Relaxed structures: ScVHg

In ScVHg, every Sc atom was replaced by Ti, Zr or Lu. Each began in the structure of ScVHg, and the atoms and the lattice relaxed within its symmetry.

TiVHg (I4mm), held on the lattice of ScVHg, spin-polarized, relaxed in PBEsol (VASP):
{"group": "I4mm", "cell": {"a": 2.981, "c": 12.32}, "sites": [["Hg", "2a", 0, 0, 0.9956], ["Ti", "2a", 0, 0, 0.678], ["V", "2a", 0, 0, 0.3265]]}
